Relaxed structures: TiTaNb6

One point defect at a time was put into TiTaNb6: Ta vacancy; H interstitial. The perfect cell has 32 atoms. Its lattice was held, and the atoms relaxed.

A neutral H interstitial in TiTaNb6 (Amm2), 32-atom cell, relaxed in r2SCAN:
33
Lattice="-4.6325 -6.6133 0 4.6325 -6.6133 0 0 0 9.342" pbc="T T T"
Nb 2.295 -8.251 0.048
Nb -2.332 -4.869 0.048
Nb 2.309 -4.863 0.047
Nb -0.009 -9.878 0.077
Nb -2.328 -8.26 0.053
Nb -0.022 -3.247 0.083
Nb -2.332 -6.568 2.317
Nb 2.301 -6.556 2.317
Nb -0.023 -11.532 2.371
Ta -2.334 -9.86 2.449
Nb -0.013 -8.19 2.372
Nb -0.019 -4.944 2.356
Nb -0.028 -1.574 2.356
Ta 2.298 -9.868 2.452
Ti -0.004 -9.865 4.649
Ti -0.058 -3.321 4.62
Nb -0.032 -13.108 4.727
Nb -2.271 -8.177 4.715
Nb 2.281 -8.166 4.714
Nb -0.002 -6.576 4.736
Nb -2.337 -4.963 4.718
Nb 2.28 -4.94 4.722
H 0.511 -1.663 5.252
Nb -2.314 -9.877 7.014
Nb 2.298 -9.866 6.999
Nb -0.009 -8.242 7.05
Nb -0.012 -4.888 7.049
Nb -0.012 -11.48 7.055
Ta -2.319 -6.557 7.135
Ta 2.302 -6.559 7.128
Nb -0.028 -1.637 7.104
Ti -0.021 -13.181 9.34
Ti -0.015 -6.552 9.32

A neutral H interstitial in TiTaNb6 (Amm2), 32-atom cell, relaxed in PBEsol:
33
Lattice="-4.6005 -6.5435 0 4.6005 -6.5435 0 0 0 9.2379" pbc="T T T"
Ti -0.021 -13.04 0.017
Nb -2.317 -8.164 0.048
Nb 2.282 -8.158 0.047
Nb -2.317 -4.826 0.044
Nb 2.291 -4.819 0.043
Nb -0.01 -9.771 0.07
Nb -0.021 -3.216 0.08
Nb -0.022 -11.4 2.342
Nb -0.011 -8.107 2.347
Nb -2.317 -6.496 2.298
Nb 2.288 -6.488 2.3
Nb -0.019 -4.89 2.332
Nb -0.023 -1.562 2.339
Ta -2.317 -9.756 2.404
Ta 2.283 -9.763 2.41
Ti -0.002 -9.752 4.611
Ti -0.053 -3.298 4.585
Nb -0.035 -12.963 4.667
Nb -2.256 -8.097 4.657
Nb 2.274 -8.089 4.663
Nb 0 -6.509 4.68
Nb -2.324 -4.902 4.662
Nb 2.266 -4.881 4.664
H 0.503 -1.645 5.188
Nb -2.303 -9.771 6.938
Nb 2.282 -9.763 6.928
Nb -0.014 -11.363 6.977
Nb -0.009 -8.149 6.972
Ta -2.309 -6.489 7.037
Ta 2.287 -6.491 7.034
Nb -0.014 -4.846 6.975
Nb -0.028 -1.615 7.029
Ti -0.013 -6.484 9.235
